Relaxed structures: HfWO5

In HfWO5, a fraction x of the W atoms was replaced by Mo. Every composition used one cell of 14 atoms with 2 of these sites, and the atoms and the lattice relaxed.

HfWO5 (Pm), relaxed in PBEsol:
{"group": "Pm", "cell": {"a": 3.88, "b": 3.783, "c": 6.55, "beta": 98.64}, "sites": [["Hf", "1a", 0.3032, 0, 0.2116], ["O", "1a", 0.2022, 0, 0.8352], ["O", "1a", 0.6013, 0, 0.5109], ["O", "1a", 0.7552, 0, 0.0908], ["O", "1b", 0.2248, 0.5, 0.2713], ["O", "1b", 0.6905, 0.5, 0.7956], ["W", "1a", 0.7227, 0, 0.7847]]}

HfMoO5 (Pm), relaxed in PBEsol:
{"group": "Pm", "cell": {"a": 3.921, "b": 3.759, "c": 6.461, "beta": 98.35}, "sites": [["Hf", "1a", 0.2946, 0, 0.2075], ["Mo", "1a", 0.7363, 0, 0.7826], ["O", "1a", 0.2012, 0, 0.8369], ["O", "1a", 0.606, 0, 0.5097], ["O", "1a", 0.7502, 0, 0.0915], ["O", "1b", 0.2208, 0.5, 0.2768], ["O", "1b", 0.6908, 0.5, 0.795]]}
